Relaxed structures: MgZnAl

One point defect at a time was put into MgZnAl: Zn vacancy (next to 6 Al and 3 Mg); Al-on-Zn antisite (next to 3 Al and 6 Mg). The perfect cell has 27 atoms. Its lattice was held, and the atoms relaxed.

MgZnAl (P31m), relaxed in r2SCAN (VASP):
{"group": "P31m", "cell": {"a": 6.781, "c": 3.949}, "sites": [["Al", "3c", 0, 0.7542, 0.4992], ["Mg", "3c", 0, 0.4101, 0], ["Zn", "1a", 0, 0, 0.9997], ["Zn", "2b", "1/3", "2/3", 0.5013]]}

MgZnAl (P31m), relaxed in PBEsol (VASP):
{"group": "P31m", "cell": {"a": 6.788, "c": 3.944}, "sites": [["Al", "3c", 0, 0.2469, 0.5004], ["Mg", "3c", 0, 0.5905, 0.9999], ["Zn", "1a", 0, 0, 0], ["Zn", "2b", "1/3", "2/3", 0.4995]]}

A neutral Zn vacancy (next to 6 Al and 3 Mg) in MgZnAl (P31m), 27-atom cell, relaxed in r2SCAN (VASP):
{"group": "R3m", "cell": {"a": 11.745, "c": 11.846}, "sites": [["Al", "9b", 0.159, 0.0795, 0.1603], ["Al", "9b", 0.1598, 0.0799, 0.8389], ["Al", "9b", 0.1646, 0.0823, 0.5008], ["Mg", "9b", 0.0582, 0.5291, 0.0012], ["Mg", "9b", 0.0599, 0.5299, 0.3332], ["Mg", "9b", 0.0639, 0.5319, 0.6657], ["Zn", "3a", 0, 0, 0.3336], ["Zn", "3a", 0, 0, 0.6671], ["Zn", "18c", 0.0021, 0.3335, 0.8332]]}

A neutral Zn vacancy (next to 6 Al and 3 Mg) in MgZnAl (P31m), 27-atom cell, relaxed in PBEsol (VASP):
{"group": "R3m", "cell": {"a": 11.756, "c": 11.833}, "sites": [["Al", "9b", 0.1592, 0.0796, 0.1572], ["Al", "9b", 0.16, 0.08, 0.8418], ["Al", "9b", 0.165, 0.0825, 0.5006], ["Mg", "9b", 0.0582, 0.5291, 0.0009], ["Mg", "9b", 0.0614, 0.5307, 0.3339], ["Mg", "9b", 0.0619, 0.531, 0.6655], ["Zn", "3a", 0, 0, 0.3322], ["Zn", "3a", 0, 0, 0.668], ["Zn", "18c", 0.0001, 0.3348, 0.5]]}

A neutral Al-on-Zn antisite (next to 3 Al and 6 Mg) in MgZnAl (P31m), 27-atom cell, relaxed in r2SCAN (VASP):
{"group": "R3", "cell": {"a": 11.745, "c": 11.846}, "sites": [["Al", "3a", 0, 0, 0.1669], ["Al", "9b", 0.1616, 0.4119, 0.8333], ["Al", "9b", 0.1636, 0.4155, 0.1657], ["Al", "9b", 0.1652, 0.4152, 0.5011], ["Mg", "9b", 0.0587, 0.8637, 0.6664], ["Mg", "9b", 0.0615, 0.8602, 0.3362], ["Mg", "9b", 0.0625, 0.8615, 0.9974], ["Zn", "3a", 0, 0, 0.4976], ["Zn", "3a", 0, 0, 0.8354], ["Zn", "9b", 0.0004, 0.6686, 0.1666], ["Zn", "9b", 0.0026, 0.3356, 0.3333]]}

A neutral Al-on-Zn antisite (next to 3 Al and 6 Mg) in MgZnAl (P31m), 27-atom cell, relaxed in PBEsol (VASP):
{"group": "R3", "cell": {"a": 11.756, "c": 11.833}, "sites": [["Al", "3a", 0, 0, 0.5002], ["Al", "9b", 0.1624, 0.4119, 0.1665], ["Al", "9b", 0.1644, 0.4157, 0.4995], ["Al", "9b", 0.1658, 0.4157, 0.8341], ["Mg", "9b", 0.0597, 0.8638, 0.9997], ["Mg", "9b", 0.0618, 0.8606, 0.6697], ["Mg", "9b", 0.0623, 0.8613, 0.3306], ["Zn", "3a", 0, 0, 0.1673], ["Zn", "3a", 0, 0, 0.8323], ["Zn", "9b", 0.0005, 0.6682, 0.5], ["Zn", "9b", 0.0017, 0.3348, 0.6666]]}
